Crystal record: CdRhPdZn (F-43m)

This crystal was built from MgRhPdZn (F-43m) by replacing Mg by Cd.

How was it computed?
r2SCAN: meta-GGA DFT (our DFT code), gave the structure
HSE06: hybrid DFT (our DFT code), relaxed for itself
PBEsol: plane-wave DFT (VASP), relaxed for itself
RPA@r2SCAN: random-phase approximation (VASP), at the r2SCAN geometry

Computing times, on virtual CPUs of a shared AMD EPYC server
Method | k-points | One run
r2SCAN (our DFT code) | 10×10×10 | 29 s on 1 CPU
PBEsol (VASP) | 10×10×10 | not given
OFR2 (VASP) | 10×10×10 | not given
rSCAN (VASP) | 10×10×10 | not given
HSE06 (our DFT code) | 8×8×8 | 37 s on 4 CPUs
RPA@r2SCAN (VASP) | n/a | not given
One run is the wall time to compute the 4-atom cell from scratch, at fixed geometry with those k-points, plus any analysis of its bands, orbitals and charges, which differs between methods. The RPA's time for a cell covers about twenty starts of its program, on the primitive cell and several k-meshes, which count as one run.

The RPA's numerical error is about 5 meV per atom in a crystal with a clear gap and 15 in one without, or at times three times that, so it doesn't resolve smaller differences. The Fermi velocity is from interpolated bands, which at times puts it 10 to 20% too low. HSE06 tends to make a metal's bands too wide and its moments too large, so a GGA is often nearer to measurement. The density of states is a broadened average over interpolated bands, and can be 20% or more from the value at the Fermi level itself.

Where are the atoms?
The crystal is cubic (F-43m). Its primitive cell in POSCAR format:
CdRhPdZn
1.0
0 3.1144 3.1144
3.1144 0 3.1144
3.1144 3.1144 0
Cd Zn Rh Pd
1 1 1 1
Direct
0 0 0
0.5 0.5 0.5
0.75 0.75 0.75
0.25 0.25 0.25

What does the calculation predict?
Property | r2SCAN | HSE06 | PBEsol | RPA@r2SCAN
Formation energy (eV/atom) | −0.381 | −0.503 | −0.316 | −0.409
Volume per atom (Å³) | 15.10 | 15.22 | 14.91 | n/a
Bulk modulus (GPa) | n/a | 148 | 166 | n/a
Density of states at E_F (states/eV per atom) | 0.21 | 0.15 | 0.24 | n/a
Shear modulus (GPa) | n/a | 57 | 56 | n/a
Debye temperature from elasticity (K) | n/a | 312 | 309 | n/a
Highest phonon at Γ (cm⁻¹) | 198 | 195 | 205 | n/a
Mean Fermi velocity (10⁵ m/s) | 8.4 | n/a | 7.5 | n/a

It has no band gap in r2SCAN. It has none in HSE06 either. Local-orbital rev-vdW-DF2 in the program CP2K has no result, as it failed a test of convergence.

What is known of its stability?
At 0 K, r2SCAN finds no imaginary vibration at the zone centre.